Crystal record: RbYF4 (R-3m)

This crystal was derived from KYF4 (R-3m; itself made from SrF2 by substitution) by replacing K by Rb.

VASP relaxed the cell in PBEsol, with PBE PAW potentials (F, Rb_sv, Y_sv), a 520 eV cutoff, Gaussian smearing of 0.02 eV. That geometry also served for the hybrid HSE06@PBE (GPAW). A copy was also relaxed with the machine-learned potential PET-MAD-S 1.6+D3(BJ).

Computing times, on virtual CPUs of a shared server
Method | k-points | One run
PBEsol (VASP) | 8×8×8 | not given
HSE06@PBE (GPAW) | 4×4×4 | 8.2 min on 2 CPUs
PET-MAD-S 1.6+D3(BJ) | n/a | under 1 s on 1 CPU
One run is the wall time to compute the 6-atom cell from scratch, at fixed geometry with those k-points, plus any analysis of its bands, orbitals and charges, which differs between methods.

The crystal is trigonal (R-3m). Its primitive cell in POSCAR format:
RbYF4
1.0
3.991 0 0
1.9955 -3.4563 0
-1.9955 1.1521 -7.2611
F Rb Y
4 1 1
Direct
0.0981 0.0981 0.2944
0.3535 0.3535 0.0605
0.6465 0.6465 0.9395
0.9019 0.9019 0.7056
0.5 0.5 0.5
0 0 0

Rb has 8 F at 2.75 to 3.19 Å; Y has 8 F at 2.14 to 2.35 Å.

Property | PBEsol | HSE06@PBE | PET-MAD-S 1.6+D3(BJ)
Band gap (eV) | 7.05 | 9.27 | n/a
Formation energy (eV/atom) | −3.714 | n/a | −4.036
Volume per atom (Å³) | 16.69 | n/a | 16.74
Bulk modulus (GPa) | 55 | n/a | 58
Harmonic-mean electron mass (m_e) | 0.520 | n/a | n/a
Shear modulus (GPa) | 27 | n/a | 28
Debye temperature from elasticity (K) | 331 | n/a | 338
Highest TO phonon at Γ (cm⁻¹) | 452 | n/a | 462

In PBEsol the gap is indirect; the valence edge is mainly F p; the conduction edge is mainly Y s, F s and Rb s.

At 0 K, PBEsol finds no imaginary vibration at the zone centre.